Relaxed structures: Sr2CaZn3Sn4

One point defect at a time was put into Sr2CaZn3Sn4: Sr vacancy; Sn vacancy (site 1 of 3); Zn-on-Sn antisite (site 2 of 3). The perfect cell has 30 atoms. Its lattice was held, and the atoms relaxed.

Sr2CaZn3Sn4 (P-4m2), relaxed in r2SCAN:
{"group": "P-4m2", "cell": {"a": 4.704, "c": 12.05}, "sites": [["Ca", "1a", 0, 0, 0], ["Sn", "1c", 0.5, 0.5, 0.5], ["Sn", "1d", 0, 0, 0.5], ["Sn", "2g", 0, 0.5, 0.153], ["Sr", "2g", 0, 0.5, 0.7346], ["Zn", "1b", 0.5, 0.5, 0], ["Zn", "2g", 0, 0.5, 0.3702]]}

Sr2CaZn3Sn4 (P-4m2), relaxed in PBEsol:
{"group": "P-4m2", "cell": {"a": 4.651, "c": 11.974}, "sites": [["Ca", "1a", 0, 0, 0], ["Sn", "1c", 0.5, 0.5, 0.5], ["Sn", "1d", 0, 0, 0.5], ["Sn", "2g", 0, 0.5, 0.153], ["Sr", "2g", 0, 0.5, 0.7343], ["Zn", "1b", 0.5, 0.5, 0], ["Zn", "2g", 0, 0.5, 0.3699]]}

A neutral Sr vacancy in Sr2CaZn3Sn4 (P-4m2), 30-atom cell, relaxed in r2SCAN:
29
Lattice="4.7038 4.7038 0 -4.7038 9.4075 0 0 0 12.05" pbc="T T T"
Zn 2.266 7.001 0.012
Zn -2.352 7.056 0.047
Zn -2.266 11.814 0.012
Ca 0.055 0.126 0.075
Ca -0.055 4.578 0.075
Sn 2.352 4.704 1.828
Sn -2.27 9.348 1.859
Sn 2.27 9.467 1.859
Sr 0.054 7.034 3.195
Sr -0.054 11.781 3.195
Zn 2.352 4.704 4.422
Zn -2.317 4.711 4.454
Zn -2.387 9.4 4.454
Sn 2.334 2.346 5.977
Sn 0.008 4.692 5.987
Sn 4.695 4.715 5.987
Sn 2.37 7.062 5.977
Sn 0 9.408 6.04
Sn -2.352 7.056 6.052
Zn 0 2.352 7.557
Zn 0.034 7.022 7.605
Zn -0.034 11.793 7.605
Sr 2.352 4.704 8.863
Sr -2.354 9.42 8.857
Sr 2.354 9.395 8.857
Sn 0 2.352 10.15
Sn -0.013 6.977 10.234
Sn 0.013 11.838 10.234
Ca 0 9.408 11.987

A neutral Sr vacancy in Sr2CaZn3Sn4 (P-4m2), 30-atom cell, relaxed in PBEsol:
29
Lattice="4.6508 4.6508 0 -4.6508 9.3017 0 0 0 11.9737" pbc="T T T"
Zn 2.241 6.923 0.008
Zn -2.325 6.976 0.036
Zn -2.241 11.68 0.008
Ca 0.057 0.12 0.077
Ca -0.057 4.531 0.077
Sn 2.325 4.651 1.82
Sn -2.236 9.242 1.847
Sn 2.236 9.361 1.847
Sr 0.049 6.957 3.181
Sr -0.049 11.646 3.181
Zn -2.294 4.662 4.425
Zn 2.325 4.651 4.396
Zn -2.357 9.29 4.425
Sn 2.31 2.319 5.941
Sn 2.341 6.982 5.941
Sn 0.008 4.643 5.955
Sn 4.642 4.658 5.955
Sn -2.325 6.976 6.017
Sn 0 9.302 5.999
Zn 0 2.325 7.516
Zn 0.034 6.947 7.561
Zn -0.034 11.656 7.561
Sr 2.325 4.651 8.802
Sr -2.325 9.316 8.793
Sr 2.325 9.288 8.793
Sn 0 2.325 10.092
Sn -0.016 6.889 10.167
Sn 0.016 11.714 10.167
Ca 0 9.302 11.9

A neutral Sn vacancy (site 1 of 3) in Sr2CaZn3Sn4 (P-4m2), 30-atom cell, relaxed in r2SCAN:
{"group": "C222", "cell": {"a": 6.652, "b": 19.956, "c": 12.05}, "sites": [["Ca", "2a", 0, 0, 0], ["Ca", "4g", 0, 0.3341, 0], ["Sn", "2d", 0, 0, 0.5], ["Sn", "4h", 0, 0.17, 0.5], ["Sn", "4h", 0, 0.3392, 0.5], ["Sn", "4k", 0.25, 0.25, 0.1536], ["Sn", "8l", 0.2472, 0.4177, 0.844], ["Sr", "4k", 0.25, 0.25, 0.7325], ["Sr", "8l", 0.2486, 0.0839, 0.2687], ["Zn", "2b", 0, 0.5, 0], ["Zn", "4g", 0, 0.167, 0], ["Zn", "4k", 0.25, 0.25, 0.3723], ["Zn", "8l", 0.2365, 0.085, 0.6249]]}

A neutral Sn vacancy (site 1 of 3) in Sr2CaZn3Sn4 (P-4m2), 30-atom cell, relaxed in PBEsol:
{"group": "C222", "cell": {"a": 6.577, "b": 19.732, "c": 11.974}, "sites": [["Ca", "2a", 0, 0, 0], ["Ca", "4g", 0, 0.334, 0], ["Sn", "2d", 0, 0, 0.5], ["Sn", "4h", 0, 0.1688, 0.5], ["Sn", "4h", 0, 0.3391, 0.5], ["Sn", "4k", 0.25, 0.25, 0.1541], ["Sn", "8l", 0.2464, 0.4179, 0.8438], ["Sr", "4k", 0.25, 0.25, 0.7313], ["Sr", "8l", 0.2477, 0.084, 0.2686], ["Zn", "2b", 0, 0.5, 0], ["Zn", "4g", 0, 0.1668, 0], ["Zn", "4k", 0.25, 0.25, 0.3727], ["Zn", "8l", 0.242, 0.0833, 0.6246]]}

A neutral Zn-on-Sn antisite (site 2 of 3) in Sr2CaZn3Sn4 (P-4m2), 30-atom cell, relaxed in r2SCAN:
{"group": "C222", "cell": {"a": 6.652, "b": 19.956, "c": 12.05}, "sites": [["Ca", "2a", 0, 0, 0], ["Ca", "4g", 0, 0.3327, 0], ["Sn", "2c", 0, 0.5, 0.5], ["Sn", "4h", 0, 0.1612, 0.5], ["Sn", "4h", 0, 0.3368, 0.5], ["Sn", "4k", 0.25, 0.25, 0.155], ["Sn", "8l", 0.2488, 0.4161, 0.8463], ["Sr", "4k", 0.25, 0.25, 0.7309], ["Sr", "8l", 0.2484, 0.4163, 0.2647], ["Zn", "2b", 0, 0.5, 0], ["Zn", "2d", 0, 0, 0.5], ["Zn", "4g", 0, 0.1657, 0], ["Zn", "4k", 0.25, 0.25, 0.3739], ["Zn", "8l", 0.235, 0.0769, 0.6279]]}

A neutral Zn-on-Sn antisite (site 2 of 3) in Sr2CaZn3Sn4 (P-4m2), 30-atom cell, relaxed in PBEsol:
{"group": "C222", "cell": {"a": 6.577, "b": 19.732, "c": 11.974}, "sites": [["Ca", "2a", 0, 0, 0], ["Ca", "4g", 0, 0.3328, 0], ["Sn", "2c", 0, 0.5, 0.5], ["Sn", "4h", 0, 0.162, 0.5], ["Sn", "4h", 0, 0.3367, 0.5], ["Sn", "4k", 0.25, 0.25, 0.155], ["Sn", "8l", 0.2488, 0.416, 0.8459], ["Sr", "4k", 0.25, 0.25, 0.7307], ["Sr", "8l", 0.2485, 0.4164, 0.2654], ["Zn", "2b", 0, 0.5, 0], ["Zn", "2d", 0, 0, 0.5], ["Zn", "4g", 0, 0.1659, 0], ["Zn", "4k", 0.25, 0.25, 0.3736], ["Zn", "8l", 0.2331, 0.0764, 0.6278]]}
